Orthorhombic Pd2Cd3In3 from first principles

This crystal was built from PdIn3 (Cmcm) by replacing 50% of the In by Cd in an ordered pattern.

r2SCAN: meta-GGA DFT (VASP), gave the structure
PBEsol: plane-wave DFT (GPAW), relaxed for itself
PET-OMat-S: machine-learned potential, relaxed for itself
N12: plane-wave DFT (VASP), relaxed for itself

Computing times, on virtual CPUs of a shared AMD EPYC server
Method | k-points | One run
r2SCAN (VASP) | 10×10×4 | not given
r2SCAN (GPAW) | 10×10×4 | 13 min on 8 CPUs
PBEsol (GPAW) | 10×10×4 | 2.9 min on 8 CPUs
N12 (VASP) | 10×10×4 | not given
SCAN (VASP) | 10×10×4 | not given
PET-OMat-S | n/a | under 1 s on 1 CPU
One run is the wall time to compute the 8-atom cell from scratch, at fixed geometry with those k-points, plus any analysis of its bands, orbitals and charges, which differs between methods.

N12 is a nonseparable gradient functional of the Minnesota family, fitted to molecules and solids. The density of states is a broadened average over interpolated bands, and can be 20% or more from the value at the Fermi level itself.

The crystal is orthorhombic (Amm2). Its primitive cell in extended XYZ format, in Å:
8
Lattice="1.8975 -4.9294 0 1.8975 4.9294 0 0 0 8.8934" pbc="T T T"
Pd 1.898 -2.598 2.223
Pd 1.898 2.521 6.67
Cd 1.898 4.421 2.223
Cd 1.898 -1.347 4.857
Cd 1.898 -1.347 8.483
In 1.898 -4.472 6.67
In 1.898 1.411 3.991
In 1.898 1.411 0.456

Property | Method and value
Formation energy (eV/atom) | r2SCAN gives −0.294, PBEsol gives −0.280, PET-OMat-S gives −0.268, N12 gives −0.288
Volume per atom (Å³) | r2SCAN gives 20.80, PBEsol gives 19.78, PET-OMat-S gives 21.44, N12 gives 20.12
Bulk modulus (GPa) | PET-OMat-S gives 61
Density of states within 0.4 eV of E_F (states/eV per atom) | r2SCAN gives 0.30, PBEsol gives 0.30, N12 gives 0.31

It has no band gap in r2SCAN.

At 0 K, PET-OMat-S finds no imaginary vibration in a supercell of 32 atoms.